Tetragonal BaLaRh2Ge2 from first principles

BaLaRh2Ge2 was modelled from BaLaRu2Ge2 (P4mm) by replacing Ru by Rh.

The geometry is from r2SCAN (500 eV cutoff) under symmetry constraints. Values from the hybrid HSE06 follow a separate relaxation.

Computing times, on virtual CPUs of a shared AMD EPYC server
Method | k-points | One run
r2SCAN | 9×9×5 | 67 s on 1 CPU
r2SCAN+SOC | 9×9×5 | 1.8 min on 8 CPUs
HSE12s | 7×7×4 | 75 s on 4 CPUs
HSE06 | 7×7×4 | 55 s on 4 CPUs
PBEsol+DMFT (w2dynamics) | 8×8×4 | not given
One run is the wall time to compute the 6-atom cell from scratch, at fixed geometry with those k-points, plus any analysis of its bands, orbitals and charges, which differs between methods. DMFT's k-points and times are for primitive cells, which can have fewer atoms, and one run covers its bands and all the iterations of its loop.

The plasma energy is the unscreened one, from the bands' slopes on the Fermi surface, which was sampled on a fine grid of its own, and not on the k-mesh. It is not the plasmon's energy, which is shifted by transitions between bands. Among metals that have been measured, Drude fits to optical data mostly come within 10% of such values for simple and noble metals. They are up to about 40% lower for transition metals and their compounds, and lower still for strongly correlated ones. The mean over directions is a root mean square, and can be far from the value in any one direction: here the values in the basal plane and along c differ by a factor of up to 1.5. The resistivity is only the part that phonons cause in a perfect, ordered crystal, by the Boltzmann equation with harmonic phonons and no thermal expansion. In tests, half of 74 compounds measured 1.1 to 2 times r2SCAN's value, or 1.2 to 2.1 times PBEsol's, in part from their defects. A quarter measured more, carbides often several times as much, and a few about a third less than was computed. The mean over directions is the inverse of the mean conductivity, and is near a polycrystal's value. HSE06 tends to make a metal's bands too wide and its moments too large, so a GGA is often nearer to measurement.

{"space_group": "P4mm (No. 99)", "abc_angstrom": [4.228, 4.228, 8.174], "angles": [90, 90, 90], "sites": [["Ge", "1a", 0, 0, 0.4947], ["Ge", "1b", 0.5, 0.5, 0.8255], ["Rh", "2c", 0, 0.5, 0.6569], ["Ba", "1a", 0, 0, 0.9948], ["La", "1b", 0.5, 0.5, 0.3798]]}

Property | r2SCAN | HSE06
Formation energy (eV/atom) | −0.803 | −0.893
Volume per atom (Å³) | 24.35 | 25.67
Resistivity from phonons at 300 K (mean over directions), in μΩ cm | 77.0 | n/a
Drude plasma energy (mean over directions), in eV | 2.38 | n/a

It has no band gap in r2SCAN. It has none in HSE12s or HSE06 either. Dynamical mean-field theory (PBEsol+DMFT in w2dynamics; U = 4.5 eV and J = 0.67 eV on Rh d; no 4f states) describes the paramagnet at 600 K. Such results depend on U and J. The paramagnet is a Fermi liquid. It has a mass enhancement of 1.0 and no large unscreened d moment.

At 0 K, r2SCAN finds no imaginary vibration in a supercell of 108 atoms.